Relaxed structures: Ta2CuAl5

One point defect at a time was put into Ta2CuAl5: Al vacancy (next to 6 Al, 2 Cu and 4 Ta); Cu-on-Ta antisite (next to 8 Al and 4 Cu). The perfect cell has 32 atoms. Its lattice was held, and the atoms relaxed.

A neutral Al vacancy (next to 6 Al, 2 Cu and 4 Ta) in Ta2CuAl5 (P4/mmm), 32-atom cell, relaxed in r2SCAN:
{"group": "Imm2", "cell": {"a": 7.61, "b": 7.61, "c": 17.089}, "sites": [["Al", "2a", 0, 0, 0.1293], ["Al", "2a", 0, 0, 0.368], ["Al", "2a", 0, 0, 0.6302], ["Al", "2a", 0, 0, 0.8727], ["Al", "2b", 0, 0.5, 0.1281], ["Al", "2b", 0, 0.5, 0.3717], ["Al", "2b", 0, 0.5, 0.6263], ["Al", "4c", 0.2475, 0, 0.4954], ["Al", "4c", 0.2477, 0, 0.9999], ["Al", "8e", 0.2458, 0.2522, 0.3708], ["Al", "8e", 0.2493, 0.2501, 0.629], ["Cu", "4d", 0, 0.2399, 0.2417], ["Cu", "4d", 0, 0.2429, 0.7647], ["Ta", "4c", 0.2311, 0.5, 0.7525], ["Ta", "4c", 0.2441, 0.5, 0.2496], ["Ta", "4d", 0, 0.2508, 0.5006], ["Ta", "4d", 0, 0.2545, 0.9978]]}

A neutral Al vacancy (next to 6 Al, 2 Cu and 4 Ta) in Ta2CuAl5 (P4/mmm), 32-atom cell, relaxed in PBEsol:
{"group": "Imm2", "cell": {"a": 7.596, "b": 7.596, "c": 17.053}, "sites": [["Al", "2a", 0, 0, 0.13], ["Al", "2a", 0, 0, 0.3674], ["Al", "2a", 0, 0, 0.6308], ["Al", "2a", 0, 0, 0.8722], ["Al", "2b", 0, 0.5, 0.1286], ["Al", "2b", 0, 0.5, 0.3717], ["Al", "2b", 0, 0.5, 0.6264], ["Al", "4c", 0.2477, 0, 0.9997], ["Al", "4c", 0.2481, 0, 0.495], ["Al", "8e", 0.2483, 0.2506, 0.3706], ["Al", "8e", 0.2493, 0.25, 0.6294], ["Cu", "4d", 0, 0.2404, 0.2434], ["Cu", "4d", 0, 0.2426, 0.7617], ["Ta", "4c", 0.2313, 0.5, 0.7522], ["Ta", "4c", 0.244, 0.5, 0.2499], ["Ta", "4d", 0, 0.2505, 0.5008], ["Ta", "4d", 0, 0.2542, 0.9984]]}

A neutral Cu-on-Ta antisite (next to 8 Al and 4 Cu) in Ta2CuAl5 (P4/mmm), 32-atom cell, relaxed in r2SCAN:
{"group": "I4/mmm", "cell": {"a": 7.61, "c": 17.089}, "sites": [["Al", "4d", 0, 0.5, 0.25], ["Al", "4e", 0, 0, 0.2483], ["Al", "16n", 0, 0.2493, 0.3792], ["Al", "16n", 0, 0.2543, 0.1213], ["Cu", "2a", 0, 0, 0], ["Cu", "8h", 0.2419, 0.2419, 0], ["Ta", "2b", 0, 0, 0.5], ["Ta", "4c", 0, 0.5, 0], ["Ta", "8f", 0.25, 0.25, 0.25]]}

A neutral Cu-on-Ta antisite (next to 8 Al and 4 Cu) in Ta2CuAl5 (P4/mmm), 32-atom cell, relaxed in PBEsol:
{"group": "I4/mmm", "cell": {"a": 7.596, "c": 17.053}, "sites": [["Al", "4d", 0, 0.5, 0.25], ["Al", "4e", 0, 0, 0.248], ["Al", "16n", 0, 0.2493, 0.3796], ["Al", "16n", 0, 0.2542, 0.121], ["Cu", "2a", 0, 0, 0], ["Cu", "8h", 0.2413, 0.2413, 0], ["Ta", "2b", 0, 0, 0.5], ["Ta", "4c", 0, 0.5, 0], ["Ta", "8f", 0.25, 0.25, 0.25]]}
